Computed properties of RbHgSe (Cmcm)

This crystal was derived from RbAuSe (Cmcm) by replacing Au by Hg.

Method
VASP relaxed the cell in PBE, with PBE PAW potentials (Se, Rb_sv, Hg), a 450 eV cutoff, Gaussian smearing of 0.1 eV. A copy was also relaxed with the machine-learned potential MACE-MPA-0.

Computing times, on virtual CPUs of a shared server
Method | k-points | One run
PBE (VASP) | 7×7×5 | not given
r2SCAN (GPAW) | 7×7×5 | 3.2 min on 8 CPUs
MACE-MPA-0 | n/a | under 1 s on 1 CPU
One run is the wall time to compute the 6-atom cell from scratch, at fixed geometry with those k-points, plus any analysis of its bands, orbitals and charges, which differs between methods.

A machine-learned potential finds that this structure, once disturbed, distorts and gains at least 249 meV per atom. The density of states is a broadened average over interpolated bands, and can be 20% or more from the value at the Fermi level itself.

Properties
Method | Formation energy (eV/atom) | Volume per atom (Å³) | Density of states at E_F (states/eV per atom)
PBE | −0.442 | 36.22 | 1.16
MACE-MPA-0 | −0.478 | 37.01 | n/a

It has no band gap in PBE, and the states at the Fermi level are mainly Se p and Hg s. Local-orbital WC in the program SIESTA disagrees on the volume per atom, giving 30.28 Å³.

Stability
At 0 K, MACE-MPA-0 finds it unstable, with imaginary vibration at the zone centre (down to 91i cm⁻¹).

Structure
data_RbHgSe
_symmetry_space_group_name_H-M 'Cmcm'
_symmetry_Int_Tables_number 63
_cell_length_a 6.72
_cell_length_b 9.07
_cell_length_c 7.132
_cell_angle_alpha 90
_cell_angle_beta 90
_cell_angle_gamma 90
loop_
_atom_site_label
_atom_site_fract_x
_atom_site_fract_y
_atom_site_fract_z
Se1 0 0.2514 0.25
Rb1 0 0.6438 0.25
Hg1 0 0 0